Relaxed structures: Ni2Cu3

The amount of Pt in Ni2Cu3 was varied, by putting it in place of one Ni atom in cells of 35, 20 and 10 atoms. In each cell the atoms and the lattice relaxed.

Pt substituting for Ni in Ni2Cu3 (R-3m), 7.14% Pt, spin-polarized, relaxed in PBEsol:
{"group": "R3", "cell": {"a": 6.597, "c": 30.683}, "sites": [["Cu", "3a", 0, 0, 0.2281], ["Cu", "3a", 0, 0, 0.4289], ["Cu", "3a", 0, 0, 0.6289], ["Cu", "9b", 0.0466, 0.809, 0.2956], ["Cu", "9b", 0.0475, 0.8095, 0.8942], ["Cu", "9b", 0.0485, 0.806, 0.0968], ["Cu", "9b", 0.1393, 0.4241, 0.6276], ["Cu", "9b", 0.1423, 0.4291, 0.4288], ["Cu", "9b", 0.1441, 0.4284, 0.2277], ["Ni", "3a", 0, 0, 0.8282], ["Ni", "9b", 0.0433, 0.8107, 0.6954], ["Ni", "9b", 0.049, 0.8108, 0.4952], ["Ni", "9b", 0.1427, 0.4286, 0.8288], ["Ni", "9b", 0.1439, 0.4341, 0.0289], ["Pt", "3a", 0, 0, 0.0288]]}

Pt substituting for Ni in Ni2Cu3 (R-3m), 12.5% Pt, spin-polarized, relaxed in PBEsol:
{"group": "R3m", "cell": {"a": 5.006, "c": 30.79}, "sites": [["Cu", "3a", 0, 0, 0.2986], ["Cu", "3a", 0, 0, 0.5005], ["Cu", "3a", 0, 0, 0.7002], ["Cu", "9b", 0.0009, 0.5005, 0.2991], ["Cu", "9b", 0.0042, 0.5021, 0.5017], ["Cu", "9b", 0.1689, 0.3377, 0.0321], ["Ni", "3a", 0, 0, 0.9005], ["Ni", "9b", 0.0001, 0.5, 0.1003], ["Ni", "9b", 0.1672, 0.3344, 0.2334], ["Pt", "3a", 0, 0, 0.1002]]}

Pt substituting for Ni in Ni2Cu3 (R-3m), 25% Pt, spin-polarized, relaxed in PBEsol:
10
Lattice="0 -2.2113 -1.2767 0 0 -2.5534 20.4557 -0.7371 1.2767" pbc="T T T"
Cu 3.927 -1.474 -2.553
Cu 5.95 -2.211 -1.277
Ni 12.413 -2.211 -1.277
Ni 18.416 -2.211 -1.277
Ni 1.942 -0.737 -1.277
Pt 8.19 -0.737 -1.277
Cu 14.398 -0.737 -1.277
Cu 20.407 -0.737 -1.277
Cu 10.431 -1.474 0
Cu 16.431 -1.474 0

Pt substituting for Ni in Ni2Cu3 (R-3m), 25% Pt, spin-polarized, relaxed in r2SCAN (doubtful):
10
Lattice="0 -2.219 -1.2812 0 0 -2.5623 20.5626 -0.7397 1.2812" pbc="T T T"
Cu 3.947 -1.479 -2.562
Cu 5.973 -2.219 -1.281
Ni 12.481 -2.219 -1.281
Ni 18.512 -2.219 -1.281
Ni 1.951 -0.74 -1.281
Pt 8.232 -0.74 -1.281
Cu 14.478 -0.74 -1.281
Cu 20.513 -0.74 -1.281
Cu 10.491 -1.479 0
Cu 16.516 -1.479 0
